CaSb2TiS6 (R3)

This crystal was built from MgBi2TiS6 (R3; itself made from BiFeO3 by substitution) by replacing Bi by Sb, then replacing Mg by Ca.

Structure relaxed by PBEsol in the program GPAW. Also run on that structure: r2SCAN (GPAW). Relaxed separately: the machine-learned potential SevenNet-l3i5.

Computing times, on virtual CPUs of a shared server
Method | k-points | One run
PBEsol (GPAW) | 4×4×4 | 2.9 min on 2 CPUs
r2SCAN (GPAW) | 4×4×4 | 7.4 min on 2 CPUs
SevenNet-l3i5 | n/a | under 1 s on 1 CPU
One run is the wall time to compute the 10-atom cell from scratch, at fixed geometry with those k-points, plus any analysis of its bands, orbitals and charges, which differs between methods.

The formation energy's elemental references include the S8 molecule.

The crystal is trigonal (R3). Its primitive cell in JSON:
{"lattice_angstrom": [[3.3539, 1.9364, 5.8779], [-3.3539, 1.9364, 5.8779], [0.0, -3.8727, 5.8779]], "species": ["Ca", "S", "S", "S", "S", "S", "S", "Ti", "Sb", "Sb"], "fractional": [[0.7192, 0.7192, 0.7192], [0.1261, 0.8322, 0.3954], [0.8322, 0.3954, 0.1261], [0.3954, 0.1261, 0.8322], [0.5615, 0.9533, 0.3228], [0.9533, 0.3228, 0.5615], [0.3228, 0.5615, 0.9533], [0.2104, 0.2104, 0.2104], [0.5195, 0.5195, 0.5195], [0.0135, 0.0135, 0.0135]]}

At 0 K, SevenNet-l3i5 finds no imaginary vibration in a supercell of 80 atoms.

Property | PBEsol | SevenNet-l3i5 | r2SCAN
Band gap (eV) | 0.67 | n/a | 0.77
Formation energy (eV/atom) | −0.927 | −0.889 | n/a
Volume per atom (Å³) | 22.90 | 24.71 | n/a
Bulk modulus (GPa) | n/a | 27 | n/a

In PBEsol the gap is indirect; the valence edge is mainly S p and Ti d; the conduction edge is mainly Ti d.